Crystal record: Sn4SSe2Te (Pm)

Sn4SSe2Te was derived from Ge4SSe2Te (Pm; itself made from GeSe by substitution) by replacing Ge by Sn.

How was it computed?
The geometry is from rev-vdW-DF2 (VASP, 500 eV cutoff) under symmetry constraints. Single-point runs followed with the hybrid HSE06 (VASP).

Computing times, on virtual CPUs of a shared server
Method | k-points | One run
rev-vdW-DF2 (VASP) | 9×10×4 | 2.1 min on 8 CPUs
HSE06 (VASP) | 5×6×2 | 9.7 min on 8 CPUs
One run is the wall time to compute the 8-atom cell from scratch, at fixed geometry with those k-points, plus any analysis of its bands, orbitals and charges, which differs between methods.

Spin-orbit coupling is left out of the properties listed below, though the crystal holds Te. The formation energy's elemental references include the S8 molecule. In rev-vdW-DF2, the valence edge lies off the points of symmetry and was only roughly located, which at times puts the hole mass 10% or more off.

What does the calculation predict?
Property | rev-vdW-DF2 | HSE06
Band gap (eV) | 0.49 | 0.83
Formation energy (eV/atom) | −0.438 | n/a
Volume per atom (Å³) | 28.12 | n/a
Harmonic-mean hole mass (m_e) | 0.50 | n/a

In rev-vdW-DF2 the gap is indirect.

Where are the atoms?
The crystal is monoclinic (Pm). Its primitive cell in extended XYZ format, in Å:
8
Lattice="0.0167 0 4.5816 0 4.2147 0 -11.6477 0 0.0433" pbc="T T T"
S -9.979 0 2.238
Sn -10.39 2.107 3.904
Sn -1.329 0 0.489
Sn -7.352 0 2.058
Sn -4.374 2.107 2.829
Se -1.599 2.107 2.344
Se -4.062 0 0.105
Te -7.438 2.107 4.533